Ag3HfCl7 (Cm)

Ag3HfCl7 was modelled from Ag3HfF7 (Cm) by replacing F by Cl.

How was it computed?
The geometry is from PBEsol (VASP, 520 eV cutoff) under symmetry constraints. Single-point runs followed with the hybrid HSE06 (VASP) and r2SCAN (VASP). Values from the machine-learned potential SevenNet-l3i5 follow a separate relaxation.

Computing times, on virtual CPUs of a shared AMD EPYC server
Method | k-points | One run
PBEsol (VASP) | 5×5×4 | 2.7 min on 4 CPUs
r2SCAN (VASP) | 5×5×4 | 7.8 min on 4 CPUs
M06 (VASP) | 3×3×2 | 5.5 min on 16 CPUs
HSE06 (VASP) | 3×3×2 | 4.5 min on 16 CPUs
SevenNet-l3i5 | n/a | under 1 s on 1 CPU
One run is the wall time to compute the 11-atom cell from scratch, at fixed geometry with those k-points, plus any analysis of its bands, orbitals and charges, which differs between methods.

An atom moved by 1.7 Å as the cell relaxed, so its bonds may not be those that it was built with. The cell's proportions changed by 72% as it relaxed.

Where are the atoms?
Monoclinic, Cm (No. 8), with a = 8.440 Å, b = 9.550 Å, c = 7.108 Å, β = 102.5°
Cl 2a (0.910, 0, 0.191), 2a (0.216, 0, 0.693), 2a (0.347, 0, 0.239), 4b (0.185, 0.321, 0.443), 4b (0.069, 0.317, 0.942)
Ag 2a (0.072, 0, 0.951), 4b (0.476, 0.345, 0.581)
Hf 2a (0.609, 0, 0.173)

Hf has 6 Cl at 2.36 to 2.55 Å.

What is known of its stability?
At 0 K, SevenNet-l3i5 finds a vibration that is very soft or unstable.

What does the calculation predict?
Property | Method and value
Band gap (eV) | PBEsol gives 2.58, HSE06 gives 4.02, r2SCAN gives 3.00
Formation energy (eV/atom) | PBEsol gives −1.060, SevenNet-l3i5 gives −1.103
Volume per atom (Å³) | PBEsol gives 25.43, SevenNet-l3i5 gives 31.50
Harmonic-mean electron mass (m_e) | r2SCAN gives 1.112

In PBEsol the gap is indirect; the valence edge is mainly Ag d and Cl p.